Relaxed structures: Al2Cu

In Al2Cu, one Al atom in 24 (next to 8 Al and 4 Cu) was replaced by Ga or Hg. All runs used one cell of 36 atoms, in which the atoms and the lattice relaxed.

Al2Cu (Cmcm), relaxed in PBEsol:
{"group": "Cmcm", "cell": {"a": 3.775, "b": 11.67, "c": 3.877}, "sites": [["Al", "4c", 0, 0.2522, 0.25], ["Al", "4c", 0, 0.4221, 0.75], ["Cu", "4c", 0, 0.0838, 0.75]]}

Ga substituting for Al (next to 8 Al and 4 Cu) in Al2Cu (Cmcm), 1 in 24, relaxed in PBEsol:
{"group": "Amm2", "cell": {"a": 7.751, "b": 11.318, "c": 11.687}, "sites": [["Al", "2a", 0, 0, 0.0817], ["Al", "2a", 0, 0, 0.7552], ["Al", "2b", 0.5, 0, 0.7548], ["Al", "4c", 0.2496, 0, 0.9106], ["Al", "4c", 0.2504, 0, 0.5851], ["Al", "4d", 0, 0.167, 0.5816], ["Al", "4d", 0, 0.1676, 0.2562], ["Al", "4e", 0.5, 0.1636, 0.2549], ["Al", "4e", 0.5, 0.1675, 0.5814], ["Al", "8f", 0.2505, 0.1678, 0.4117], ["Al", "8f", 0.2507, 0.1655, 0.0859], ["Cu", "2a", 0, 0, 0.4196], ["Cu", "2b", 0.5, 0, 0.4167], ["Cu", "4c", 0.243, 0, 0.2532], ["Cu", "4d", 0, 0.1667, 0.9177], ["Cu", "4e", 0.5, 0.1687, 0.9134], ["Cu", "8f", 0.2503, 0.1667, 0.7488], ["Ga", "2b", 0.5, 0, 0.0788]]}

Hg substituting for Al (next to 8 Al and 4 Cu) in Al2Cu (Cmcm), 1 in 24, relaxed in PBEsol:
{"group": "Amm2", "cell": {"a": 7.781, "b": 11.384, "c": 11.692}, "sites": [["Al", "2a", 0, 0, 0.0823], ["Al", "2a", 0, 0, 0.7537], ["Al", "2b", 0.5, 0, 0.7554], ["Al", "4c", 0.2452, 0, 0.9091], ["Al", "4c", 0.2518, 0, 0.5851], ["Al", "4d", 0, 0.1649, 0.5811], ["Al", "4d", 0, 0.168, 0.256], ["Al", "4e", 0.5, 0.1663, 0.2566], ["Al", "4e", 0.5, 0.168, 0.581], ["Al", "8f", 0.2453, 0.1679, 0.0857], ["Al", "8f", 0.2507, 0.1677, 0.4116], ["Cu", "2a", 0, 0, 0.4209], ["Cu", "2b", 0.5, 0, 0.4173], ["Cu", "4c", 0.2382, 0, 0.2566], ["Cu", "4d", 0, 0.1673, 0.9173], ["Cu", "4e", 0.5, 0.1705, 0.9107], ["Cu", "8f", 0.2521, 0.167, 0.7482], ["Hg", "2b", 0.5, 0, 0.0818]]}
